Computed properties of Cu2SiO4 (I41/amd)

The starting structure is that of GeCu2O4 (I4_1/amd), with Ge replaced by Si.

How was it computed?
VASP relaxed the cell in PBE, with PBE PAW potentials (O, Si, Cu), a 520 eV cutoff, Gaussian smearing of 0.1 eV. A copy was also relaxed with the machine-learned potential SevenNet-l3i5.

Computing times, on virtual CPUs of a shared server
Method | k-points | One run
PBE (VASP) | 8×8×8 | 3.8 min on 16 CPUs
SevenNet-l3i5 | n/a | under 1 s on 1 CPU
One run is the wall time to compute the 14-atom cell from scratch, at fixed geometry with those k-points, plus any analysis of its bands, orbitals and charges, which differs between methods.

PBE often misses the gap of magnetic compounds like this one. The spins were started parallel, and another order may lie lower.

What does the calculation predict?
Formation energy (eV/atom): PBE gives −1.416, SevenNet-l3i5 gives −1.399
Spin moment per atom (μB): PBE gives 0.27
Volume per atom (Å³): PBE gives 11.55, SevenNet-l3i5 gives 11.09
Bulk modulus (GPa): SevenNet-l3i5 gives 84

It has no band gap in PBE, and the states at the Fermi level are mainly Cu d and O p. Local-orbital LDA in the program CP2K disagrees on the spin moment per atom, giving 0.00 μB.

What is known of its stability?
At 0 K, SevenNet-l3i5 finds no imaginary vibration at the zone centre.

Where are the atoms?
The crystal is tetragonal (I41/amd). Its primitive cell in extended XYZ format, in Å:
14
Lattice="2.6961 -2.6961 5.5604 -2.6961 2.6961 5.5604 -2.6961 -2.6961 -5.5604" pbc="T T T"
O -2.696 -1.374 3.7
O -4.07 0 1.86
O -1.322 0 1.86
O -2.696 -1.322 -0.92
O 0 -1.374 4.641
O -1.322 -2.696 0.92
O -2.696 1.374 3.7
O -1.374 0 6.48
Si -2.696 0 2.78
Si 0 0 5.56
Cu 0 -4.044 1.39
Cu -1.348 -2.696 4.17
Cu 1.348 -2.696 4.17
Cu 0 -1.348 1.39